Relaxed structures: HfZrS2TeSe

Biaxial strain was applied to HfZrS2TeSe in the (001) plane. Positive strain is tensile. Indices refer to the conventional cell of the ordered crystal (Pm). The atoms and the rest of the lattice relaxed, so that the only stress is the imposed one.

HfZrS2TeSe (Pm), relaxed in PBE+D3(BJ) (GPAW):
{"group": "Pm", "cell": {"a": 6.408, "b": 3.713, "c": 12.426, "beta": 91.89}, "sites": [["Hf", "1a", 0.987, 0, 0.5028], ["Hf", "1a", 0.9925, 0, 0.0013], ["S", "1a", 0.6593, 0, 0.8846], ["S", "1a", 0.6598, 0, 0.3834], ["S", "1b", 0.8421, 0.5, 0.1153], ["S", "1b", 0.8478, 0.5, 0.616], ["Se", "1a", 0.3389, 0, 0.1285], ["Se", "1b", 0.1552, 0.5, 0.8721], ["Te", "1a", 0.342, 0, 0.6493], ["Te", "1b", 0.1585, 0.5, 0.3511], ["Zr", "1b", 0.5033, 0.5, 0.9989], ["Zr", "1b", 0.5136, 0.5, 0.4968]]}

HfZrS2TeSe (Pm), -1.2% biaxial strain in the (001) plane, relaxed in PBE+D3(BJ) (GPAW):
{"group": "Pm", "cell": {"a": 6.331, "b": 3.669, "c": 12.501, "beta": 91.94}, "sites": [["Hf", "1a", 0.9877, 0, 0.5026], ["Hf", "1a", 0.9928, 0, 0.0014], ["S", "1a", 0.6589, 0, 0.8837], ["S", "1a", 0.659, 0, 0.3824], ["S", "1b", 0.8423, 0.5, 0.1162], ["S", "1b", 0.8485, 0.5, 0.6168], ["Se", "1a", 0.3396, 0, 0.1295], ["Se", "1b", 0.1545, 0.5, 0.8712], ["Te", "1a", 0.3426, 0, 0.6506], ["Te", "1b", 0.1579, 0.5, 0.3498], ["Zr", "1b", 0.5028, 0.5, 0.9988], ["Zr", "1b", 0.5134, 0.5, 0.4969]]}

HfZrS2TeSe (Pm), -2.4% biaxial strain in the (001) plane, relaxed in PBE+D3(BJ) (GPAW):
{"group": "Pm", "cell": {"a": 6.254, "b": 3.624, "c": 12.57, "beta": 91.97}, "sites": [["Hf", "1a", 0.9883, 0, 0.5023], ["Hf", "1a", 0.9933, 0, 0.0018], ["S", "1a", 0.6583, 0, 0.3815], ["S", "1a", 0.6591, 0, 0.8826], ["S", "1b", 0.8422, 0.5, 0.1173], ["S", "1b", 0.849, 0.5, 0.6176], ["Se", "1a", 0.3406, 0, 0.1305], ["Se", "1b", 0.1537, 0.5, 0.8703], ["Te", "1a", 0.3429, 0, 0.6519], ["Te", "1b", 0.1577, 0.5, 0.3485], ["Zr", "1b", 0.5023, 0.5, 0.9985], ["Zr", "1b", 0.5127, 0.5, 0.4972]]}

HfZrS2TeSe (Pm), -3.6% biaxial strain in the (001) plane, relaxed in PBE+D3(BJ) (GPAW):
{"group": "Pm", "cell": {"a": 6.177, "b": 3.58, "c": 12.631, "beta": 92.02}, "sites": [["Hf", "1a", 0.989, 0, 0.502], ["Hf", "1a", 0.9937, 0, 0.0022], ["S", "1a", 0.6577, 0, 0.3806], ["S", "1a", 0.6591, 0, 0.8817], ["S", "1b", 0.8422, 0.5, 0.1183], ["S", "1b", 0.8494, 0.5, 0.6184], ["Se", "1a", 0.3416, 0, 0.1315], ["Se", "1b", 0.1528, 0.5, 0.8693], ["Te", "1a", 0.3434, 0, 0.6532], ["Te", "1b", 0.1573, 0.5, 0.3472], ["Zr", "1b", 0.5018, 0.5, 0.9982], ["Zr", "1b", 0.5118, 0.5, 0.4974]]}

HfZrS2TeSe (Pm), -3.6% biaxial strain in the (001) plane, other dimensions held, relaxed in PBE+D3(BJ) (GPAW):
{"group": "Pm", "cell": {"a": 6.178, "b": 3.58, "c": 12.425, "beta": 91.82}, "sites": [["Hf", "1a", 0.9884, 0, 0.5025], ["Hf", "1a", 0.9936, 0, 0.0024], ["S", "1a", 0.659, 0, 0.3783], ["S", "1a", 0.6606, 0, 0.8795], ["S", "1b", 0.8409, 0.5, 0.1204], ["S", "1b", 0.8478, 0.5, 0.6208], ["Se", "1a", 0.3413, 0, 0.133], ["Se", "1b", 0.1534, 0.5, 0.8678], ["Te", "1a", 0.3428, 0, 0.6546], ["Te", "1b", 0.1576, 0.5, 0.3458], ["Zr", "1b", 0.5023, 0.5, 0.9979], ["Zr", "1b", 0.5122, 0.5, 0.4969]]}
